Relaxed structures: Sr2TiRuO6

In Sr2TiRuO6, a fraction x of the Sr atoms was replaced by Ca. Every composition used one cell of 10 atoms with 2 of these sites, and the atoms and the lattice relaxed.

Ca2TiRuO6 (P4/mmm), spin-polarized, unstable to distortion according to a learned potential, relaxed in PBEsol (Quantum ESPRESSO):
{"group": "P4/mmm", "cell": {"a": 5.474, "c": 3.793}, "sites": [["Ca", "2e", 0, 0.5, 0.5], ["O", "1b", 0, 0, 0.5], ["O", "1d", 0.5, 0.5, 0.5], ["O", "4j", 0.2479, 0.2479, 0], ["Ru", "1c", 0.5, 0.5, 0], ["Ti", "1a", 0, 0, 0]]}
